Monoclinic Fe3Pt5 from first principles

Fe3Pt5 was built from Fe3Co5 (Pm; itself made from Co by substitution) by replacing Co by Pt.

Structure relaxed by PBEsol in the program VASP. Also run on that structure: r2SCAN (VASP). Relaxed separately: the machine-learned potential MACE-MPA-0.

Computing times, on virtual CPUs of a shared server
Method | k-points | One run
PBEsol (VASP) | 9×13×5 | 2.8 min on 12 CPUs
r2SCAN (VASP) | 9×13×5 | 6.1 min on 16 CPUs
MACE-MPA-0 | n/a | under 1 s on 1 CPU
One run is the wall time to compute the 8-atom cell from scratch, at fixed geometry with those k-points, plus any analysis of its bands, orbitals and charges, which differs between methods.

The cell's proportions changed by 31% as it relaxed. The density of states is a broadened average over interpolated bands, and can be 20% or more from the value at the Fermi level itself. The spins were started parallel, and another order may lie lower.

Property | Method and value
Formation energy (eV/atom) | PBEsol gives −0.097, MACE-MPA-0 gives −0.132
Spin moment per atom (μB) | PBEsol gives 1.25, r2SCAN gives 1.35
Volume per atom (Å³) | PBEsol gives 13.94, MACE-MPA-0 gives 14.57
Bulk modulus (GPa) | MACE-MPA-0 gives 216
Density of states at E_F (states/eV per atom) | PBEsol gives 0.91, r2SCAN gives 0.69

It has no band gap in PBEsol, and the states at the Fermi level are mainly Pt d and Fe d.

At 0 K, MACE-MPA-0 finds no imaginary vibration in a supercell of 64 atoms.

Monoclinic, Pm (No. 6), with a = 4.665 Å, b = 2.715 Å, c = 8.971 Å, β = 100.9°
Fe 1b (0.133, 1/2, 0.375), 1a (0.644, 0, 0.381), 1b (0.859, 1/2, 0.619)
Pt 1a (0.884, 0, 0.139), 1a (0.359, 0, 0.607), 1b (0.620, 1/2, 0.870), 1b (0.386, 1/2, 0.143), 1a (0.116, 0, 0.865)